Relaxed structures: In2TeSe

In In2TeSe, every In atom was replaced by Al or Ga. Each began in the structure of In2TeSe, and the atoms and the lattice relaxed within its symmetry.

In2TeSe (R3m), relaxed in LDA (VASP):
{"group": "R3m", "cell": {"a": 4.135, "c": 24.963}, "sites": [["In", "3a", 0, 0, 0.0014], ["In", "3a", 0, 0, 0.8915], ["Se", "3a", 0, 0, 0.3823], ["Te", "3a", 0, 0, 0.1671]]}

Al2TeSe (R3m), relaxed in LDA (VASP):
{"group": "R3m", "cell": {"a": 3.879, "c": 24.777}, "sites": [["Al", "3a", 0, 0, 0.0018], ["Al", "3a", 0, 0, 0.1049], ["Se", "3a", 0, 0, 0.6247], ["Te", "3a", 0, 0, 0.8263]]}

Ga2TeSe (R3m), relaxed in LDA (SIESTA):
{"group": "R3m", "cell": {"a": 3.904, "c": 23.783}, "sites": [["Ga", "3a", 0, 0, 0.8956], ["Ga", "3a", 0, 0, 0.9967], ["Se", "3a", 0, 0, 0.3767], ["Te", "3a", 0, 0, 0.1732]]}
